Relaxed structures: BaSrHfNbO6

In BaSrHfNbO6, one O atom in 24 was replaced by N or F. All runs used one cell of 40 atoms, in which the atoms and the lattice relaxed.

BaSrHfNbO6 (F-43m), relaxed in r2SCAN:
{"group": "F-43m", "cell": {"a": 8.217}, "sites": [["Ba", "4a", 0, 0, 0], ["Hf", "4c", 0.25, 0.25, 0.25], ["Nb", "4d", 0.25, 0.25, 0.75], ["O", "24g", 0.0031, 0.25, 0.75], ["Sr", "4b", 0, 0, 0.5]]}

N substituting for O in BaSrHfNbO6 (F-43m), 1 in 24, relaxed in r2SCAN:
{"group": "Cmm2", "cell": {"a": 11.606, "b": 11.623, "c": 8.24}, "sites": [["Ba", "4d", 0.2489, 0, 0.5012], ["Ba", "4e", 0, 0.2505, 0.0007], ["Hf", "2a", 0, 0, 0.25], ["Hf", "2b", 0, 0.5, 0.2512], ["Hf", "4c", 0.25, 0.25, 0.7491], ["N", "2a", 0, 0, 0.9926], ["Nb", "2a", 0, 0, 0.7635], ["Nb", "2b", 0, 0.5, 0.7499], ["Nb", "4c", 0.25, 0.25, 0.2503], ["O", "2a", 0, 0, 0.5006], ["O", "2b", 0, 0.5, 0.5039], ["O", "2b", 0, 0.5, 0.9969], ["O", "4c", 0.25, 0.25, 0.0029], ["O", "4c", 0.25, 0.25, 0.4959], ["O", "8f", 0.1234, 0.1249, 0.7438], ["O", "8f", 0.1236, 0.3769, 0.7503], ["O", "8f", 0.1271, 0.1277, 0.2517], ["O", "8f", 0.1272, 0.3739, 0.249], ["Sr", "4d", 0.2499, 0, 0.0022], ["Sr", "4e", 0, 0.2432, 0.5038]]}

N substituting for O in BaSrHfNbO6 (F-43m), 1 in 24, relaxed in PBEsol:
{"group": "Cmm2", "cell": {"a": 11.548, "b": 11.565, "c": 8.203}, "sites": [["Ba", "4d", 0.2491, 0, 0.5011], ["Ba", "4e", 0, 0.25, 0.0007], ["Hf", "2a", 0, 0, 0.2497], ["Hf", "2b", 0, 0.5, 0.2508], ["Hf", "4c", 0.25, 0.25, 0.7491], ["N", "2a", 0, 0, 0.9933], ["Nb", "2a", 0, 0, 0.7617], ["Nb", "2b", 0, 0.5, 0.7501], ["Nb", "4c", 0.25, 0.25, 0.2503], ["O", "2a", 0, 0, 0.5017], ["O", "2b", 0, 0.5, 0.504], ["O", "2b", 0, 0.5, 0.9965], ["O", "4c", 0.25, 0.25, 0.003], ["O", "4c", 0.25, 0.25, 0.4958], ["O", "8f", 0.1232, 0.1247, 0.7437], ["O", "8f", 0.1234, 0.377, 0.7502], ["O", "8f", 0.1272, 0.1277, 0.2521], ["O", "8f", 0.1273, 0.3737, 0.2489], ["Sr", "4d", 0.2484, 0, 0.0023], ["Sr", "4e", 0, 0.2429, 0.504]]}

F substituting for O in BaSrHfNbO6 (F-43m), 1 in 24, relaxed in r2SCAN:
40
Lattice="-8.2455 0.0009 -0.0013 -0.0013 0.0103 -8.2206 0.0009 -8.2224 0.0103" pbc="T T T"
O -6.055 -6.186 -8.171
O -2.033 -2.053 -8.191
F -0.009 -5.948 -6.368
O -0.028 -2.182 -6.159
Hf -6.196 -2.048 -6.159
Nb -2.061 -2.048 -6.158
O -4.103 -1.908 -6.211
O -6.345 -8.183 -6.126
Nb -6.097 -6.166 -6.142
Hf -2.161 -6.166 -6.141
O -6.061 -4.137 -6.116
O -2.187 -4.095 -6.121
O -1.898 0.001 -6.132
O -4.141 -6.276 -6.021
O -6.355 -6.191 -4.126
O -1.888 -6.19 -4.087
Sr -4.136 -4.053 -4.065
Ba -0.008 -4.083 -4.081
O -6.167 -2.052 -4.08
O -2.09 -2.051 -4.124
Ba -4.134 -0.023 -4.074
Sr -0.017 -0.056 -4.042
O -4.102 -6.107 -2.186
O -8.234 -2.025 -2.072
O -2.09 -8.195 -2.033
Hf -6.195 -6.16 -2.039
Nb -2.06 -6.161 -2.039
O -6.221 -4.084 -2.039
O -2.032 -4.127 -2.035
O -4.149 -2.071 -2.026
Nb -6.187 -2.049 -2.048
Hf -2.074 -2.048 -2.049
O -6.166 -0.016 -2.038
O -0.027 -6.158 -1.896
Sr -0.015 -3.995 -0.102
O -2.194 -6.197 0.008
Ba -4.125 -4.09 -0.007
O -6.223 -2.065 -0.014
Sr -4.136 -0.032 -0.043
Ba -0.009 -0.016 -0.015

F substituting for O in BaSrHfNbO6 (F-43m), 1 in 24, relaxed in PBEsol:
40
Lattice="-8.1944 0.0021 -0.0014 -0.0014 0.012 -8.1805 0.0021 -8.1792 0.012" pbc="T T T"
O -5.981 -6.17 -8.124
O -2.01 -2.044 -8.149
F -0.001 -5.866 -6.373
O -4.075 -1.853 -6.196
O -6.352 -8.135 -6.077
Nb -6.057 -6.135 -6.108
Hf -2.142 -6.136 -6.107
O -5.98 -4.119 -6.087
O -2.221 -4.071 -6.079
O -0.031 -2.214 -6.127
Hf -6.158 -2.036 -6.129
Nb -2.049 -2.037 -6.128
O -1.843 -0.003 -6.097
O -4.119 -6.284 -5.964
O -1.845 -6.159 -4.061
O -6.345 -6.148 -4.107
Ba -0.008 -4.055 -4.056
O -6.116 -2.052 -4.058
O -2.088 -2.04 -4.107
Sr -4.11 -4.029 -4.047
Ba -4.108 -0.031 -4.044
Sr -0.015 -0.05 -4.022
O -4.073 -6.055 -2.206
O -8.18 -2 -2.072
O -2.09 -8.148 -2.02
Hf -6.155 -6.126 -2.026
Nb -2.047 -6.127 -2.026
O -6.199 -4.058 -2.013
O -2.005 -4.106 -2.02
O -4.127 -2.069 -2.009
Nb -6.148 -2.036 -2.039
Hf -2.063 -2.035 -2.04
O -6.117 -0.017 -2.038
O -0.029 -6.133 -1.854
Sr -0.012 -3.949 -0.125
O -2.214 -6.173 0.008
Ba -4.098 -4.066 -0.01
O -6.194 -2.045 -0.016
Sr -4.107 -0.031 -0.046
Ba -0.007 -0.018 -0.019
